Relaxed structures: TiNbCu4

Films of TiNbCu4 with (110) faces were cut to different thicknesses. Each has the bulk's composition, and bare surfaces. Indices refer to the conventional cell of the ordered crystal (Amm2). The in-plane lattice was held at the bulk's, and all atoms relaxed.

The (110) surface of TiNbCu4 (Amm2), 3.8 Å film, relaxed in PBEsol (GPAW):
12
Lattice="9.1893 0 0 0 4.5258 0 0 0 16.2694" pbc="T T F"
Cu 6.873 0.775 6.711
Cu 2.325 1.485 6.657
Ti 1.026 3.723 7.237
Nb 5.683 3.055 7.307
Cu 8.948 1.476 7.828
Cu 4.389 0.8 7.863
Cu 3.29 3.063 8.407
Cu 7.921 3.739 8.441
Nb 1.996 0.792 8.962
Ti 6.654 1.46 9.033
Cu 0.806 3.038 9.559
Cu 5.354 3.748 9.613

The (110) surface of TiNbCu4 (Amm2), 5.7 Å film, relaxed in PBEsol (GPAW):
18
Lattice="9.1893 0 0 0 4.5258 0 0 0 18.1837" pbc="T T F"
Cu 6.851 0.812 6.7
Cu 2.256 1.445 6.681
Nb 5.689 3.1 7.277
Ti 1.031 3.673 7.301
Cu 4.399 0.819 7.748
Cu 8.97 1.446 7.748
Cu 3.339 3.115 8.337
Cu 7.934 3.69 8.386
Nb 2.056 0.892 9.092
Ti 6.651 1.376 9.092
Cu 0.773 3.115 9.847
Cu 5.368 3.69 9.798
Cu 8.903 0.819 10.436
Cu 4.332 1.446 10.435
Nb 7.613 3.1 10.907
Ti 3.082 3.673 10.883
Cu 6.45 0.812 11.484
Cu 1.857 1.445 11.503

The (110) surface of TiNbCu4 (Amm2), 7.7 Å film, relaxed in PBEsol (GPAW):
24
Lattice="9.1893 0 0 0 4.5258 0 0 0 20.0981" pbc="T T F"
Cu 2.269 1.432 6.644
Cu 6.839 0.82 6.709
Nb 5.672 3.103 7.344
Ti 1.019 3.665 7.295
Cu 4.387 0.831 7.77
Cu 8.957 1.438 7.763
Cu 3.308 3.134 8.347
Cu 7.93 3.669 8.386
Nb 2.041 0.926 9.042
Ti 6.665 1.322 9.103
Cu 0.8 3.112 9.78
Cu 5.384 3.703 9.801
Cu 8.936 0.849 10.318
Cu 4.351 1.44 10.297
Ti 3.07 3.585 10.995
Nb 7.695 3.189 11.056
Cu 1.806 1.406 11.712
Cu 6.428 0.871 11.751
Cu 5.348 3.094 12.328
Cu 0.779 3.701 12.335
Nb 4.064 0.84 12.754
Ti 8.716 1.402 12.803
Cu 2.897 3.083 13.389
Cu 7.467 3.695 13.454
